Relaxed structures: GaS

The amount of Cd in GaS was varied, by putting it in place of one Ga atom in cells of 32 and 8 atoms. In each cell the atoms and the lattice relaxed.

Cd substituting for Ga in GaS (P63/mmc), 6.25% Cd, spin-polarized, relaxed in PBE+D3(BJ) (GPAW):
{"group": "P3m1", "cell": {"a": 7.28, "c": 15.281}, "sites": [["Cd", "1a", 0, 0, 0.3269], ["Ga", "1a", 0, 0, 0.1588], ["Ga", "1c", "2/3", "1/3", 0.6693], ["Ga", "1c", "2/3", "1/3", 0.8302], ["Ga", "3d", 0.0023, 0.5011, 0.1721], ["Ga", "3d", 0.0083, 0.5042, 0.3336], ["Ga", "3d", 0.1667, 0.3334, 0.6689], ["Ga", "3d", 0.1669, 0.3338, 0.8298], ["S", "1a", 0, 0, 0.5985], ["S", "1a", 0, 0, 0.9003], ["S", "1c", "2/3", "1/3", 0.1023], ["S", "1c", "2/3", "1/3", 0.3975], ["S", "3d", 0.0001, 0.5, 0.9008], ["S", "3d", 0.1702, 0.3404, 0.096], ["S", "3d", 0.1727, 0.3454, 0.4054], ["S", "3d", 0.5002, 0.0005, 0.5987]]}

Cd substituting for Ga in GaS (P63/mmc), 25% Cd, relaxed in PBE+D3(BJ) (GPAW) (doubtful):
8
Lattice="3.6903 0 0 -1.8452 3.1959 0 0 0 15.224" pbc="T T T"
S 1.845 1.065 1.431
Ga 0 2.131 2.502
Cd 0 2.131 5.09
S 1.845 1.065 6.32
S 0 2.131 9.11
Ga 1.845 1.065 10.154
Ga 1.845 1.065 12.615
S 0 2.131 13.675
